KGdRu2S6 (P4/mmm)

The starting structure is that of SrRuO3 (Pm-3m), with Sr replaced by equal parts of K and Gd and O replaced by S in one ordered arrangement.

PBE: plane-wave DFT (VASP), gave the structure
PET-OMat-S: machine-learned potential, relaxed for itself
r2SCAN: meta-GGA DFT (our DFT code), at the PBE geometry

Computing times, on virtual CPUs of a shared Intel Xeon (Granite Rapids) server
Method | k-points | One run
PBE (VASP) | 7×7×4 | not given
r2SCAN (our DFT code) | 7×7×4 | 5.1 min on 1 CPU
PET-OMat-S | n/a | under 1 s on 1 CPU
One run is the wall time to compute the 10-atom cell from scratch, at fixed geometry with those k-points, plus any analysis of its bands, orbitals and charges, which differs between methods.

A machine-learned potential finds that this structure, once disturbed, distorts and gains at least 47 meV per atom. The formation energy's elemental references include the S8 molecule. PBE: Without U the 4f levels lie too near the Fermi level. r2SCAN: Without U the 4f levels lie too near the Fermi level. The spins were started parallel, and another order may lie lower.

Formation energy (eV/atom): PBE gives −0.627, PET-OMat-S gives −0.667
Spin moment per atom (μB): PBE gives 0.66, r2SCAN gives 0.82
Volume per atom (Å³): PBE gives 20.33, PET-OMat-S gives 20.13
Bulk modulus (GPa): PET-OMat-S gives 90

It has no band gap in PBE, and the states at the Fermi level are mainly Ru d and S p. The hybrid HSE06 in our DFT code has no result, as its electronic state failed the program's own checks.

At 0 K, PET-OMat-S finds it unstable, with imaginary vibration at the zone centre (down to 67i cm⁻¹).

data_KGdRu2S6
_symmetry_space_group_name_H-M 'P4/mmm'
_symmetry_Int_Tables_number 123
_cell_length_a 4.694
_cell_length_b 4.694
_cell_length_c 9.225
_cell_angle_alpha 90
_cell_angle_beta 90
_cell_angle_gamma 90
loop_
_atom_site_label
_atom_site_fract_x
_atom_site_fract_y
_atom_site_fract_z
S1 0 0 0
S2 0 0.5 0.3008
S3 0 0 0.5
K1 0.5 0.5 0
Ru1 0 0 0.2302
Gd1 0.5 0.5 0.5